Ta2NbCo8Al (C2/m)

This crystal was built from Ta3Co8Al (C2/m; itself made from TaCo3 by substitution) by replacing 33.3% of the Ta by Nb in an ordered pattern.

VASP relaxed the cell in PBE, with PBE PAW potentials (Al, Co, Nb_sv, Ta_pv), a 450 eV cutoff, Gaussian smearing of 0.1 eV. That geometry also served for r2SCAN (GPAW). A copy was also relaxed with the machine-learned potential MACE-MPA-0.

Computing times, on virtual CPUs of a shared server
Method | k-points | One run
PBE (VASP) | 7×7×5 | not given
r2SCAN (GPAW) | 7×7×5 | 7.7 min on 8 CPUs
MACE-MPA-0 | n/a | under 1 s on 1 CPU
One run is the wall time to compute the 12-atom cell from scratch, at fixed geometry with those k-points, plus any analysis of its bands, orbitals and charges, which differs between methods.

The density of states is a broadened average over interpolated bands, and can be 20% or more from the value at the Fermi level itself. The properties listed below are for a state with no moment on Co.

data_Ta2NbCo8Al
_symmetry_space_group_name_H-M 'C2/m'
_symmetry_Int_Tables_number 12
_cell_length_a 8.817
_cell_length_b 5.335
_cell_length_c 6.798
_cell_angle_alpha 90
_cell_angle_beta 112.52
_cell_angle_gamma 90
loop_
_atom_site_label
_atom_site_fract_x
_atom_site_fract_y
_atom_site_fract_z
Al1 0 0.5 0
Co1 0.25 0.25 0
Co2 0.0285 0.2664 0.3272
Co3 0.2897 0 0.3279
Nb1 0 0 0
Ta1 0.2032 0 0.6404

Property | Method and value
Formation energy (eV/atom) | PBE gives −0.280, MACE-MPA-0 gives −0.248
Volume per atom (Å³) | PBE gives 12.31, MACE-MPA-0 gives 12.41
Bulk modulus (GPa) | MACE-MPA-0 gives 231
Density of states within 0.4 eV of E_F (states/eV per atom) | PBE gives 0.72, r2SCAN gives 0.60

It has no band gap in PBE, and the states at the Fermi level are mainly Co d.

At 0 K, MACE-MPA-0 finds no imaginary vibration in a supercell of 48 atoms.